Relaxed structures from a DFT study of interstitial Ti in AlF3 (R-3c)

They can include metastable forms and reference structures, such as a clean host or a free molecule. Learned potentials proposed many of the starting structures, and made any amorphous part.

A periodic cell (Al38F114Ti, charge +4), relaxed in r2SCAN:
153
Lattice="0 0 -12.4844 7.326 9.8692 4.1615 12.21 -1.4099 -4.1615" pbc="T T T"
F 12.639 -0.077 -15.568
Al 12.236 1.369 -14.557
F 11.767 2.845 -13.625
F 6.387 0.279 -13.5
F 11.261 0.328 -13.464
F 8.839 1.114 -13.477
F 13.68 1.095 -13.474
Al 4.894 -0.07 -12.553
Al 12.091 4.253 -12.574
Al 9.809 0.019 -12.435
F 3.463 -0.323 -11.481
F 8.335 -0.309 -11.458
F 5.38 1.391 -11.52
F 12.895 3.044 -11.472
F 10.64 3.943 -11.535
F 12.62 5.588 -11.485
F 15.672 7.32 -11.461
F 18.112 7.911 -11.498
F 10.781 -1.079 -11.405
F 10.219 1.438 -11.423
F 3.474 3.089 -11.407
F 8.238 3.192 -11.407
F 14.969 4.332 -11.431
F 5.603 4.206 -11.233
Al 4.896 2.623 -10.435
Al 9.772 2.827 -10.4
Al 14.198 2.937 -10.37
Al 12.202 7.007 -10.43
Al 17.035 7.093 -10.339
F 6.334 5.94 -9.519
F 2.007 -0.034 -9.417
F 6.865 0.042 -9.401
F 8.755 1.744 -9.387
F 6.291 2.54 -9.365
F 11.237 2.477 -9.356
F 11.239 5.901 -9.385
F 16.023 5.957 -9.369
F 13.626 6.679 -9.363
F 11.757 8.408 -9.395
F 16.693 8.495 -9.351
F 11.794 -0.031 -9.345
F 13.68 1.676 -9.335
F 3.867 1.81 -9.28
F 9.356 4.204 -9.349
F 8.851 6.668 -9.341
F 14.033 4.2 -9.207
F 4.338 4.444 -9.22
Al 2.385 1.31 -8.376
Al 7.382 1.371 -8.316
Al 12.179 1.362 -8.271
Al 9.857 5.57 -8.291
Al 14.607 5.674 -8.256
Al 7.344 9.816 -8.342
Ti 4.453 5.05 -7.35
F 8.363 8.727 -7.35
F 8.35 0.244 -7.307
F 13.239 0.299 -7.292
F 3.466 0.476 -7.261
F 10.767 0.998 -7.262
F 5.929 1.103 -7.293
F 3.023 3.322 -7.292
F 6.067 4.228 -7.315
F 10.823 4.489 -7.258
F 15.656 4.541 -7.308
F 8.388 5.236 -7.276
F 10.26 7 -7.291
F 15.1 7.074 -7.282
F 13.198 8.769 -7.302
F 1.044 1.116 -7.25
F 7.895 2.718 -7.224
F 12.674 2.775 -7.25
F 13.237 5.317 -7.181
F 5.162 6.691 -7.194
Al 4.925 0.024 -6.259
Al 9.79 8.417 -6.307
Al 14.633 8.498 -6.273
Al 9.758 -0.061 -6.219
Al 7.54 4.121 -6.167
Al 12.244 4.188 -6.192
F 4.103 4.525 -5.599
F 4.495 1.53 -5.263
F 6.932 5.564 -5.268
F 16.655 5.626 -5.25
F 8.756 7.374 -5.252
F 6.262 8.011 -5.253
F 11.218 8.156 -5.254
F 11.186 -0.417 -5.181
F 6.321 -0.273 -5.156
F 9.363 1.365 -5.18
F 11.29 3.08 -5.157
F 11.786 5.618 -5.197
F 18.533 7.326 -5.158
F 13.662 7.406 -5.215
F 16.081 8.184 -5.239
F 6.399 3.121 -5.134
F 8.9 3.871 -5.135
F 13.712 3.891 -5.12
Al 17.016 7.085 -4.252
Al 14.675 2.704 -4.22
Al 7.345 7.015 -4.206
Al 12.206 7.079 -4.229
Al 9.851 2.749 -4.117
Al 5.053 2.666 -4.042
F 2.88 -0.046 -3.16
F 3.496 2.459 -3.2
F 5.282 4.187 -3.176
F 8.355 5.942 -3.184
F 13.19 5.944 -3.178
F 5.922 6.639 -3.153
F 15.565 6.694 -3.219
F 10.774 6.769 -3.199
F 7.714 8.455 -3.167
F 7.849 -0.044 -3.059
F 10.822 1.656 -3.114
F 13.319 2.437 -3.097
F 8.382 2.457 -3.08
F 10.282 4.205 -3.132
F 15.451 4.158 -3.051
F 17.504 8.323 -3.07
F 12.64 8.485 -3.148
F 5.969 1.619 -3.04
Al 9.819 5.665 -2.191
Al 2.464 1.342 -2.128
Al 4.881 5.618 -2.129
Al 14.512 5.791 -2.065
Al 7.327 9.839 -2.067
Al 7.423 1.358 -2.014
F 16.098 5.426 -1.191
F 1.446 0.3 -1.061
F 3.923 1.04 -1.105
F 2.061 2.753 -1.082
F 8.863 4.547 -1.13
F 13.643 4.561 -1.108
F 11.243 5.388 -1.129
F 9.36 7.039 -1.109
F 11.229 8.839 -1.078
F 8.771 9.502 -1.079
F 6.9 2.809 -0.991
F 3.914 4.521 -1.042
F 6.31 5.241 -1.034
F 14.139 7.117 -1.022
F 16.059 8.749 -1.033
Al 7.493 4.247 -0.132
Al 9.804 8.433 -0.068
Al 14.65 8.493 0.043
F 7.768 5.644 0.968
F 5.664 7.083 1.037
F 10.776 7.347 0.993
F 8.319 8.091 0.956
F 13.234 8.11 1.067
Al 4.872 5.733 1.976
Al 7.531 7.035 2.095
F 6.927 8.392 3.04

A periodic cell (Al38F114Ti, charge +2, atomic moments summing to 1.8 μB), relaxed in r2SCAN:
153
Lattice="0 0 -12.4844 7.326 9.8692 4.1615 12.21 -1.4099 -4.1615" pbc="T T T"
F 12.62 -0.008 -15.624
Al 12.205 1.305 -14.521
F 11.841 2.85 -13.61
F 6.305 0.32 -13.507
F 11.171 0.324 -13.518
F 8.751 1.073 -13.525
F 13.646 1.06 -13.523
F 16.114 5.286 -13.52
Al 4.869 0 -12.474
Al 9.736 -0.014 -12.47
Al 12.211 4.231 -12.44
F 10.769 -1.079 -11.453
F 3.425 -0.327 -11.454
F 10.187 1.406 -11.454
F 13.241 3.164 -11.473
F 10.771 3.869 -11.475
F 15.667 3.891 -11.455
F 12.616 5.658 -11.473
F 15.661 7.388 -11.456
F 18.09 8.138 -11.469
F 8.31 -0.325 -11.442
F 5.311 1.399 -11.426
F 3.477 3.133 -11.427
F 8.331 3.159 -11.444
F 5.88 3.891 -11.438
Al 4.918 2.801 -10.37
Al 9.755 2.805 -10.402
Al 14.672 2.818 -10.402
Al 12.202 7.07 -10.403
Al 17.098 7.058 -10.424
F 2.011 0.005 -9.374
F 11.776 -0.016 -9.38
F 3.881 1.742 -9.351
F 8.762 1.736 -9.359
F 13.637 1.759 -9.376
F 11.203 2.482 -9.369
F 4.464 4.225 -9.364
F 9.356 4.232 -9.377
F 14.228 4.233 -9.369
F 6.324 5.971 -9.37
F 11.199 5.979 -9.368
F 16.104 5.979 -9.379
F 8.75 6.73 -9.38
F 13.637 6.702 -9.376
F 11.772 8.465 -9.359
F 16.66 8.459 -9.371
F 6.89 -0.015 -9.349
F 6.339 2.482 -9.346
Al 12.206 1.378 -8.356
Al 9.742 5.661 -8.355
Al 14.682 5.654 -8.355
Al 2.455 1.396 -8.309
Al 7.334 1.398 -8.313
Al 4.913 5.621 -8.309
F 3.458 0.328 -7.275
F 8.339 0.312 -7.293
F 13.228 0.346 -7.293
F 1.008 1.073 -7.293
F 5.9 1.081 -7.266
F 10.783 1.069 -7.288
F 2.867 2.817 -7.282
F 7.771 2.804 -7.267
F 12.638 2.798 -7.282
F 5.894 4.542 -7.281
F 10.754 4.577 -7.281
F 15.662 4.576 -7.288
F 8.336 5.291 -7.294
F 13.237 5.317 -7.281
F 5.318 7.047 -7.291
F 10.184 7.048 -7.288
F 15.064 7.055 -7.293
F 8.307 8.794 -7.31
F 13.193 8.787 -7.266
Al 12.209 4.23 -6.383
Al 9.774 -0.041 -6.28
Al 7.32 4.224 -6.255
Al 9.729 8.476 -6.28
Al 14.648 8.468 -6.254
Al 4.884 0.04 -6.209
F 6.32 -0.327 -5.191
F 11.196 -0.328 -5.218
F 4.45 1.43 -5.185
F 9.336 1.377 -5.231
F 14.226 1.428 -5.212
F 6.336 3.156 -5.187
F 3.885 3.903 -5.198
F 8.774 3.885 -5.213
F 6.922 5.64 -5.213
F 16.666 5.632 -5.218
F 8.768 7.389 -5.218
F 13.629 7.378 -5.209
F 18.539 7.366 -5.234
F 6.33 8.144 -5.234
F 11.176 8.145 -5.231
F 16.074 8.104 -5.213
F 11.223 3.209 -5.131
F 13.583 3.885 -5.128
F 11.819 5.593 -5.127
Al 9.641 2.738 -4.192
Al 4.89 2.834 -4.152
Al 14.786 2.752 -4.19
Al 17.117 7.042 -4.199
Al 7.321 7.074 -4.2
Al 12.201 7.199 -4.189
Ti 12.208 4.227 -3.397
F 2.888 0.016 -3.119
F 7.756 0.013 -3.115
F 5.881 1.751 -3.104
F 10.816 1.817 -3.142
F 13.264 2.433 -3.114
F 3.454 2.511 -3.106
F 8.3 2.473 -3.105
F 5.328 4.248 -3.131
F 10.127 4.218 -3.118
F 14.997 4.23 -3.141
F 8.332 5.994 -3.14
F 13.237 6.038 -3.114
F 10.814 6.647 -3.141
F 5.902 6.739 -3.149
F 15.675 6.705 -3.141
F 17.536 8.439 -3.149
F 7.77 8.463 -3.146
F 12.642 8.494 -3.104
Al 2.451 1.41 -2.093
Al 4.917 5.667 -2.118
Al 7.33 9.862 -2.101
Al 7.292 1.391 -2.048
Al 9.679 5.697 -2.038
Al 14.745 5.689 -2.038
F 1.423 0.358 -1.051
F 3.906 4.579 -1.069
F 13.595 4.601 -1.121
F 11.2 5.24 -1.128
F 6.324 5.307 -1.051
F 16.086 8.789 -1.052
F 3.867 1.091 -1.025
F 6.893 2.819 -1.029
F 8.747 4.571 -1.039
F 9.347 7.083 -1.033
F 14.237 7.061 -1.04
F 11.204 8.805 -1.04
F 8.762 9.542 -1.047
Al 7.307 4.226 0.013
Al 19.517 8.445 -0.038
Al 9.771 8.496 0.014
Al 14.658 8.479 0.013
F 7.75 5.641 1.029
F 5.886 7.37 1.016
F 10.775 7.396 1.031
F 8.332 8.134 1.032
F 13.222 8.125 1.039
Al 7.317 7.051 2.06
F 6.876 8.461 3.089

A periodic cell (Al38F114Ti, atomic moments summing to 1.7 μB), relaxed in r2SCAN:
153
Lattice="0 0 -12.4844 7.326 9.8692 4.1615 12.21 -1.4099 -4.1615" pbc="T T T"
F 12.589 0.028 -15.615
Al 12.18 1.38 -14.524
F 6.307 0.313 -13.506
F 8.73 1.045 -13.496
F 13.658 1.086 -13.539
F 11.825 2.825 -13.519
F 11.243 0.295 -13.433
F 16.106 5.356 -13.435
Al 4.872 0.004 -12.474
Al 9.755 -0.021 -12.46
Al 12.213 4.229 -12.46
F 3.423 -0.311 -11.472
F 8.326 3.14 -11.475
F 10.757 -1.108 -11.427
F 8.32 -0.367 -11.428
F 5.341 1.391 -11.422
F 10.165 1.394 -11.437
F 3.478 3.057 -11.387
F 13.243 3.171 -11.447
F 5.903 3.893 -11.425
F 10.782 3.867 -11.448
F 15.693 3.872 -11.438
F 12.616 5.651 -11.448
F 15.672 7.384 -11.443
F 18.104 8.136 -11.447
Al 4.928 2.794 -10.364
Al 9.741 2.82 -10.414
Al 14.671 2.793 -10.414
Al 12.229 7.077 -10.415
Al 17.121 7.055 -10.415
F 13.638 1.662 -9.464
F 9.277 4.281 -9.467
F 13.724 6.746 -9.465
F 1.953 0.047 -9.394
F 6.889 -0.008 -9.357
F 11.751 -0.047 -9.365
F 8.75 1.749 -9.363
F 11.17 2.443 -9.393
F 14.283 4.219 -9.394
F 6.325 5.989 -9.362
F 11.187 6.028 -9.395
F 16.149 5.968 -9.365
F 8.741 6.77 -9.365
F 11.796 8.47 -9.363
F 16.682 8.45 -9.361
F 3.907 1.718 -9.336
F 6.349 2.482 -9.344
F 4.503 4.215 -9.336
Al 12.204 1.358 -8.379
Al 9.731 5.676 -8.381
Al 14.706 5.656 -8.38
Al 2.443 1.404 -8.326
Al 7.334 1.394 -8.312
Al 4.914 5.636 -8.299
F 12.751 2.801 -7.518
F 10.709 4.478 -7.525
F 13.183 5.408 -7.519
F 3.45 0.341 -7.264
F 8.332 0.297 -7.31
F 13.221 0.349 -7.284
F 1.006 1.068 -7.281
F 5.899 1.107 -7.26
F 10.773 1.068 -7.277
F 2.89 2.816 -7.312
F 7.78 2.8 -7.278
F 5.931 4.566 -7.267
F 15.673 4.564 -7.277
F 8.351 5.296 -7.285
F 5.354 7.046 -7.265
F 15.069 7.042 -7.285
F 10.196 7.058 -7.277
F 8.33 8.816 -7.302
F 13.193 8.784 -7.278
Al 12.211 4.23 -6.612
Al 4.889 0.047 -6.203
Al 9.748 -0.024 -6.249
Al 7.367 4.206 -6.236
Al 14.616 8.438 -6.236
Al 9.763 8.493 -6.249
F 6.333 -0.298 -5.175
F 11.167 -0.335 -5.201
F 4.45 1.434 -5.183
F 14.298 1.479 -5.2
F 6.336 3.147 -5.195
F 8.792 3.799 -5.201
F 3.884 3.881 -5.201
F 6.972 5.621 -5.191
F 16.69 5.606 -5.2
F 8.783 7.419 -5.202
F 13.552 7.408 -5.201
F 18.522 7.361 -5.212
F 6.347 8.128 -5.212
F 16.04 8.074 -5.192
F 9.121 1.258 -5.138
F 11.185 8.394 -5.137
F 11.136 2.55 -4.954
F 14.201 4.125 -4.963
F 11.301 6.003 -4.955
Al 12.199 -1.393 -4.175
Al 4.898 2.831 -4.151
Ti 12.212 4.228 -4.158
Al 17.091 7.029 -4.175
Al 7.351 7.054 -4.175
Al 9.648 2.636 -4.106
Al 14.875 2.802 -4.107
Al 12.118 7.249 -4.106
F 13.222 2.485 -3.153
F 10.199 4.228 -3.153
F 13.22 5.974 -3.155
F 2.854 0.03 -3.106
F 7.753 -0.006 -3.103
F 5.865 1.731 -3.098
F 3.457 2.514 -3.117
F 8.239 2.512 -3.065
F 5.35 4.244 -3.148
F 8.388 6.005 -3.13
F 5.918 6.709 -3.14
F 15.665 6.656 -3.129
F 17.51 8.444 -3.141
F 7.768 8.455 -3.124
F 12.714 8.53 -3.065
F 10.596 1.667 -2.86
F 15.239 4.113 -2.866
F 10.803 6.91 -2.861
Al 2.447 1.453 -2.075
Al 4.92 5.631 -2.087
Al 7.322 9.847 -2.092
Al 7.287 1.387 -2.041
Al 14.697 5.626 -2.04
Al 9.763 5.683 -2.04
F 8.769 4.55 -1.055
F 6.396 5.337 -1.07
F 14.213 7.053 -1.055
F 16.082 8.714 -1.071
F 1.42 0.402 -1.03
F 3.881 1.09 -1.035
F 6.865 2.81 -1.014
F 4.124 4.447 -0.975
F 13.624 4.595 -1.036
F 11.191 5.268 -1.035
F 11.198 8.838 -1.012
F 8.751 9.529 -1.039
F 9.291 7.037 -0.95
Al 7.326 4.234 -0.004
Al 9.761 8.484 0.023
Al 14.662 8.46 -0.004
F 7.753 5.647 1.042
F 5.886 7.378 1.037
F 10.783 7.421 1.045
F 13.216 8.141 1.01
F 8.32 8.16 1.057
Al 7.314 7.067 2.069
F 6.886 8.48 3.11

A periodic cell (Al38F114Ti, charge -2, atomic moments summing to 1.6 μB), relaxed in r2SCAN:
153
Lattice="0 0 -12.4844 7.326 9.8692 4.1615 12.21 -1.4099 -4.1615" pbc="T T T"
F 12.726 0.081 -15.584
Al 12.224 1.433 -14.514
F 6.346 0.328 -13.501
F 11.237 0.359 -13.501
F 13.651 1.116 -13.493
F 8.782 1.162 -13.523
F 11.778 2.847 -13.518
Ti 17.376 6.531 -12.676
Al 4.895 0.015 -12.487
Al 9.732 -0.041 -12.531
Al 12.221 4.243 -12.463
F 15.598 7.247 -11.718
F 18.164 8.185 -11.624
F 3.457 -0.325 -11.451
F 10.178 1.4 -11.467
F 5.876 3.836 -11.508
F 10.774 3.884 -11.465
F 10.774 -1.035 -11.426
F 8.298 -0.263 -11.39
F 5.271 1.418 -11.449
F 3.436 3.199 -11.401
F 8.34 3.164 -11.441
F 13.201 3.174 -11.425
F 12.621 5.654 -11.423
F 15.594 4.023 -11.198
Al 12.194 -1.408 -10.425
Al 4.897 2.842 -10.386
Al 9.771 2.792 -10.424
Al 14.644 2.847 -10.363
Al 17.148 5.368 -10.397
Al 12.193 7.068 -10.389
F 2.05 0.047 -9.361
F 8.751 1.728 -9.372
F 13.595 1.71 -9.398
F 3.855 1.792 -9.357
F 6.267 2.305 -9.371
F 11.212 2.426 -9.403
F 9.516 4.19 -9.354
F 4.605 4.283 -9.362
F 11.176 6.017 -9.351
F 15.834 6.081 -9.432
F 11.762 8.5 -9.375
F 6.89 -0.069 -9.304
F 11.793 -0.039 -9.325
F 7.13 4.569 -9.328
F 8.751 6.705 -9.35
F 13.526 6.715 -9.28
F 16.563 8.553 -9.336
F 14.118 4.161 -9.208
Al 5.837 5.464 -8.631
Al 2.449 1.45 -8.301
Al 7.337 1.362 -8.316
Al 12.21 1.402 -8.332
Al 9.757 5.628 -8.326
Al 14.594 5.643 -8.29
F 8.356 0.285 -7.281
F 3.463 0.376 -7.261
F 13.227 0.361 -7.26
F 1.023 1.083 -7.265
F 10.755 1.097 -7.316
F 12.62 2.817 -7.287
F 2.848 2.87 -7.305
F 10.798 4.57 -7.267
F 10.17 7.055 -7.27
F 15.044 7.056 -7.261
F 13.198 8.808 -7.272
F 8.369 8.859 -7.291
F 5.913 1.045 -7.247
F 7.824 2.709 -7.243
F 5.979 4.359 -7.162
F 15.641 4.597 -7.244
F 8.407 5.222 -7.238
F 13.196 5.33 -7.205
Al 9.809 -0.004 -6.261
Al 14.65 8.468 -6.26
Al 4.886 -0.018 -6.223
Al 7.428 4.111 -6.183
Al 12.199 4.217 -6.225
Al 9.766 8.488 -6.247
F 11.303 -0.215 -5.271
F 8.904 3.748 -5.254
F 18.507 7.386 -5.252
F 6.25 7.786 -5.261
F 6.343 -0.327 -5.207
F 9.373 1.341 -5.165
F 14.24 1.429 -5.184
F 11.264 3.099 -5.164
F 3.749 3.638 -5.164
F 13.635 3.891 -5.201
F 11.728 5.63 -5.196
F 16.641 5.642 -5.232
F 13.622 7.38 -5.216
F 8.8 7.463 -5.161
F 11.21 8.148 -5.219
F 16.095 8.144 -5.237
F 4.508 1.344 -5.141
F 6.398 3.09 -5.101
F 7.333 5.503 -5.096
F 5.035 5.554 -5.082
Al 12.181 7.056 -4.192
Al 17.072 7.055 -4.216
Al 12.287 -1.278 -4.145
Al 4.909 2.795 -4.136
Al 9.82 2.76 -4.129
Al 14.648 2.841 -4.143
Al 7.358 7.015 -4.145
F 15.036 4.271 -3.155
F 13.157 5.944 -3.193
F 15.595 6.769 -3.211
F 7.727 8.494 -3.173
F 2.836 0.003 -3.117
F 7.755 -0.026 -3.14
F 5.9 1.703 -3.084
F 10.799 1.717 -3.087
F 3.476 2.459 -3.081
F 8.351 2.458 -3.142
F 13.211 2.519 -3.098
F 10.203 4.213 -3.113
F 10.777 6.715 -3.117
F 12.605 8.454 -3.128
F 17.542 8.456 -3.142
F 5.29 4.157 -3.037
F 8.383 6.034 -3.036
F 5.98 6.68 -3.024
Al 2.467 1.432 -2.075
Al 7.357 1.38 -2.077
Al 4.882 5.629 -2.092
Al 9.791 5.63 -2.055
Al 14.566 5.688 -2.14
F 14.062 7.139 -1.187
F 6.92 2.816 -1.064
F 13.588 4.601 -1.07
F 15.934 5.429 -1.147
F 16.147 8.735 -1.081
F 8.74 9.497 -1.051
F 1.522 0.396 -0.993
F 3.91 1.095 -1.048
F 8.775 4.543 -1.044
F 3.86 4.581 -1.022
F 6.298 5.272 -1.031
F 11.208 5.316 -1.023
F 9.37 7.033 -1.01
F 11.185 8.79 -1.028
Al 7.328 4.221 -0.001
Al 9.731 8.446 0.027
Al 14.627 8.432 -0.015
F 5.885 7.417 0.928
F 7.739 5.667 0.963
F 10.773 7.4 1.053
F 8.322 8.079 1.059
F 13.201 8.129 1.05
Al 7.223 6.976 2.133
F 6.992 8.676 3.007

A periodic cell (Al38F114Ti, charge -1, atomic moments summing to 2.3 μB), relaxed in r2SCAN:
153
Lattice="0 0 -12.4844 7.326 9.8692 4.1615 12.21 -1.4099 -4.1615" pbc="T T T"
F 12.792 0.102 -15.65
Al 12.232 1.426 -14.552
F 6.317 0.335 -13.523
F 11.25 0.373 -13.513
F 13.668 1.115 -13.52
F 8.765 1.168 -13.52
F 11.791 2.847 -13.534
Al 4.887 0.015 -12.489
Al 9.749 -0.032 -12.541
Al 12.209 4.236 -12.47
Ti 17.134 6.859 -12.461
F 15.29 7.285 -11.566
F 3.45 -0.322 -11.454
F 10.191 1.394 -11.46
F 8.32 3.141 -11.453
F 15.621 3.755 -11.524
F 5.907 3.886 -11.456
F 10.762 3.889 -11.457
F 18.195 8.41 -11.55
F 10.778 -1.076 -11.443
F 8.323 -0.286 -11.392
F 5.297 1.427 -11.446
F 13.191 3.168 -11.429
F 12.606 5.666 -11.446
Al 12.193 -1.409 -10.419
Al 4.892 2.841 -10.4
Al 9.756 2.79 -10.431
Al 14.637 2.8 -10.404
Al 12.157 7.072 -10.405
Al 17.281 5.753 -10.249
F 6.388 5.841 -9.49
F 2.028 0.032 -9.395
F 11.773 -0.017 -9.356
F 8.754 1.722 -9.369
F 13.579 1.749 -9.389
F 3.882 1.768 -9.358
F 6.329 2.474 -9.369
F 11.176 2.474 -9.373
F 9.338 4.21 -9.394
F 14.253 4.232 -9.366
F 4.488 4.253 -9.381
F 11.162 5.969 -9.38
F 8.761 6.712 -9.384
F 11.73 8.48 -9.356
F 16.595 8.584 -9.379
F 6.876 -0.014 -9.338
F 15.879 6.244 -9.308
F 13.516 6.725 -9.32
Al 2.432 1.414 -8.337
Al 7.324 1.391 -8.326
Al 12.187 1.403 -8.336
Al 4.976 5.621 -8.261
Al 9.754 5.62 -8.343
Al 14.592 5.668 -8.305
F 3.434 0.324 -7.3
F 8.321 0.297 -7.265
F 13.221 0.346 -7.29
F 0.999 1.055 -7.302
F 5.872 1.075 -7.303
F 10.738 1.076 -7.322
F 7.798 2.743 -7.259
F 2.82 2.775 -7.271
F 12.609 2.805 -7.291
F 5.971 4.416 -7.328
F 10.761 4.542 -7.297
F 15.641 4.615 -7.256
F 8.345 5.235 -7.336
F 13.173 5.279 -7.29
F 10.162 7.038 -7.287
F 8.36 8.83 -7.293
F 13.2 8.822 -7.273
F 14.991 7.047 -7.218
Al 4.86 -0.005 -6.272
Al 9.784 -0.013 -6.255
Al 9.775 8.474 -6.256
Al 7.373 4.174 -6.243
Al 12.187 4.211 -6.248
Al 14.649 8.483 -6.248
F 6.326 -0.297 -5.266
F 11.308 -0.313 -5.336
F 8.836 3.78 -5.26
F 9.377 1.34 -5.171
F 4.481 1.363 -5.186
F 14.223 1.406 -5.204
F 11.229 3.117 -5.197
F 6.334 3.157 -5.18
F 3.76 3.691 -5.196
F 13.63 3.885 -5.226
F 7.28 5.588 -5.172
F 11.745 5.638 -5.235
F 16.684 5.629 -5.211
F 4.975 5.692 -5.249
F 13.629 7.404 -5.193
F 18.525 7.384 -5.199
F 11.222 8.145 -5.237
F 16.084 8.127 -5.204
F 8.845 7.445 -5.134
F 6.363 7.966 -5.13
Al 4.888 2.805 -4.165
Al 14.644 2.825 -4.172
Al 17.082 7.038 -4.187
Al 12.186 7.05 -4.197
Al 9.797 2.776 -4.15
Al 7.428 7.015 -4.096
F 7.697 -0.003 -3.158
F 15.048 4.248 -3.159
F 13.167 5.932 -3.194
F 15.629 6.718 -3.167
F 2.867 -0.002 -3.138
F 5.9 1.74 -3.122
F 10.805 1.724 -3.119
F 3.463 2.462 -3.108
F 8.34 2.469 -3.143
F 13.218 2.532 -3.116
F 5.277 4.195 -3.102
F 10.217 4.207 -3.123
F 8.385 5.951 -3.053
F 5.987 6.668 -3.056
F 10.775 6.702 -3.131
F 7.793 8.445 -3.079
F 17.504 8.434 -3.117
F 12.606 8.45 -3.137
Al 2.458 1.417 -2.098
Al 7.343 1.392 -2.08
Al 4.881 5.63 -2.109
Al 9.805 5.613 -2.06
Al 14.577 5.656 -2.139
F 14.096 7.124 -1.203
F 1.491 0.315 -1.066
F 6.885 2.821 -1.071
F 3.86 4.574 -1.052
F 16.001 5.328 -1.129
F 11.191 8.784 -1.055
F 3.885 1.088 -1.046
F 8.788 4.526 -1.044
F 13.613 4.597 -1.05
F 6.305 5.274 -1.04
F 11.217 5.32 -1.029
F 9.353 7.039 -1.039
F 16.12 8.727 -1.014
F 8.75 9.542 -1.04
Al 0.09 0.106 0.006
Al 7.33 4.21 -0.024
Al 9.752 8.461 -0.012
Al 14.5 8.473 -0.009
F 3.451 3.178 1.04
F 7.798 5.649 0.961
F 5.884 7.392 1.044
F 8.309 8.137 1.028
F 13.023 8.215 0.987
F 10.703 7.371 1.057
Al 7.339 7.01 2.047
F 6.922 8.463 3.121

A periodic cell (Al38F114Ti, charge +1, atomic moments summing to 2.5 μB), relaxed in r2SCAN:
153
Lattice="0 0 -12.4844 7.326 9.8692 4.1615 12.21 -1.4099 -4.1615" pbc="T T T"
F 12.613 0.001 -15.606
Al 12.199 1.357 -14.531
F 11.817 2.826 -13.552
F 6.306 0.318 -13.499
F 11.197 0.325 -13.499
F 8.75 1.065 -13.512
F 13.644 1.078 -13.52
F 16.1 5.306 -13.499
Al 4.873 -0.002 -12.464
Al 9.756 -0.007 -12.466
Al 12.21 4.231 -12.463
F 3.422 -0.315 -11.456
F 10.771 -1.079 -11.434
F 8.326 -0.332 -11.433
F 5.324 1.395 -11.415
F 10.188 1.407 -11.432
F 3.481 3.11 -11.41
F 8.339 3.16 -11.432
F 13.233 3.171 -11.449
F 5.897 3.89 -11.422
F 10.781 3.876 -11.449
F 15.668 3.891 -11.432
F 12.618 5.646 -11.448
F 15.658 7.382 -11.434
F 18.094 8.13 -11.449
Al 4.919 2.8 -10.363
Al 9.764 2.817 -10.39
Al 14.658 2.819 -10.39
Al 12.21 7.056 -10.39
Al 17.1 7.055 -10.405
F 1.978 0.033 -9.37
F 6.898 0.003 -9.352
F 11.774 -0.015 -9.358
F 13.631 1.749 -9.362
F 4.473 4.226 -9.351
F 9.35 4.242 -9.362
F 6.323 5.979 -9.353
F 16.107 5.976 -9.358
F 8.752 6.732 -9.358
F 13.651 6.703 -9.362
F 16.669 8.456 -9.353
F 3.889 1.742 -9.332
F 8.764 1.746 -9.348
F 6.341 2.484 -9.337
F 11.198 2.48 -9.343
F 14.234 4.23 -9.344
F 11.2 5.984 -9.343
F 11.782 8.459 -9.348
Al 2.445 1.411 -8.306
Al 7.335 1.402 -8.302
Al 12.201 1.379 -8.328
Al 4.899 5.634 -8.304
Al 14.686 5.649 -8.328
Al 9.745 5.665 -8.328
F 3.452 0.343 -7.261
F 8.332 0.301 -7.294
F 13.224 0.339 -7.277
F 1.007 1.079 -7.272
F 5.899 1.093 -7.254
F 10.768 1.061 -7.267
F 2.863 2.823 -7.271
F 7.764 2.813 -7.265
F 12.649 2.802 -7.278
F 5.894 4.557 -7.272
F 10.753 4.565 -7.278
F 15.677 4.567 -7.267
F 8.333 5.299 -7.277
F 13.229 5.324 -7.279
F 5.319 7.047 -7.272
F 10.187 7.064 -7.266
F 15.074 7.054 -7.276
F 8.313 8.802 -7.292
F 13.206 8.79 -7.265
Al 12.21 4.231 -6.364
Al 9.751 -0.042 -6.252
Al 9.74 8.498 -6.252
Al 4.885 0.041 -6.202
Al 7.318 4.226 -6.239
Al 14.653 8.47 -6.239
F 6.317 -0.322 -5.171
F 11.178 -0.33 -5.198
F 9.222 1.315 -5.177
F 4.448 1.431 -5.176
F 14.267 1.411 -5.189
F 11.089 2.953 -5.216
F 6.319 3.154 -5.19
F 3.876 3.898 -5.186
F 8.739 3.859 -5.188
F 13.878 3.9 -5.215
F 6.921 5.644 -5.2
F 16.676 5.618 -5.198
F 11.667 5.84 -5.217
F 8.776 7.405 -5.198
F 13.625 7.423 -5.188
F 18.532 7.373 -5.211
F 6.33 8.134 -5.21
F 16.08 8.105 -5.2
F 11.181 8.276 -5.178
Al 9.639 2.704 -4.17
Al 14.818 2.767 -4.17
Al 17.105 7.036 -4.175
Al 7.334 7.066 -4.175
Al 12.175 7.221 -4.171
Al 4.887 2.832 -4.141
Ti 12.21 4.23 -3.808
F 2.876 0.007 -3.11
F 7.746 -0.001 -3.099
F 5.872 1.743 -3.092
F 10.746 1.746 -3.085
F 13.261 2.437 -3.14
F 3.451 2.499 -3.103
F 8.279 2.481 -3.087
F 5.342 4.246 -3.133
F 10.132 4.217 -3.139
F 15.096 4.204 -3.083
F 8.346 5.996 -3.121
F 13.239 6.037 -3.14
F 5.908 6.731 -3.129
F 10.791 6.74 -3.085
F 15.672 6.694 -3.122
F 17.527 8.439 -3.129
F 7.763 8.465 -3.126
F 12.66 8.509 -3.086
Al 2.451 1.406 -2.078
Al 4.931 5.647 -2.09
Al 7.329 9.864 -2.082
Al 7.291 1.391 -2.04
Al 9.728 5.677 -2.047
Al 14.705 5.657 -2.047
F 13.623 4.593 -1.068
F 11.191 5.274 -1.067
F 1.421 0.354 -1.039
F 3.878 1.077 -1.028
F 6.89 2.813 -1.01
F 4.019 4.51 -1.015
F 8.763 4.565 -1.035
F 6.366 5.323 -1.046
F 14.224 7.049 -1.036
F 9.336 7.061 -1.015
F 16.079 8.746 -1.047
F 11.2 8.811 -1.027
F 8.757 9.536 -1.03
Al 7.325 4.229 0.018
Al 9.768 8.476 0.019
Al 14.652 8.462 0.017
Al 19.519 8.459 -0.014
F 5.893 7.376 1.035
F 7.758 5.64 1.051
F 10.776 7.394 1.053
F 8.333 8.132 1.05
F 13.22 8.118 1.052
Al 7.321 7.052 2.079
F 6.888 8.465 3.112
